Relaxed structures: Fe2SSe

In Fe2SSe, every Fe atom was replaced by Mn, Co, Ni or Zn. Each began in the structure of Fe2SSe, and the atoms and the lattice relaxed within its symmetry.

Mn2SSe (P21/m), spin-polarized, relaxed in PBE (VASP):
{"group": "P2_1/m", "cell": {"a": 6.42, "b": 3.725, "c": 6.468, "beta": 109.68}, "sites": [["Mn", "2e", 0.0079, 0.25, 0.2654], ["Mn", "2e", 0.4918, 0.25, 0.7345], ["S", "2e", 0.25, 0.75, 0.4999], ["Se", "2e", 0.25, 0.25, 0.0001]]}

Zn2SSe (P21/m), unstable to distortion according to a learned potential, relaxed in PBE (VASP):
{"group": "P2_1/m", "cell": {"a": 6.695, "b": 3.737, "c": 7.493, "beta": 95.28}, "sites": [["S", "2e", 0.3478, 0.75, 0.3347], ["Se", "2e", 0.1862, 0.75, 0.8823], ["Zn", "2e", 0.1885, 0.25, 0.1114], ["Zn", "2e", 0.4117, 0.75, 0.6493]]}

Mn2SSe (P21/m), held on the lattice of Fe2SSe, spin-polarized, relaxed in PBE (VASP):
{"group": "P2_1/m", "cell": {"a": 6.046, "b": 3.291, "c": 6.575, "beta": 109.86}, "sites": [["Mn", "2e", 0.2637, 0.25, 0.0678], ["Mn", "2e", 0.275, 0.75, 0.455], ["S", "2e", 0.4653, 0.25, 0.7411], ["Se", "2e", 0.0355, 0.75, 0.7564]]}
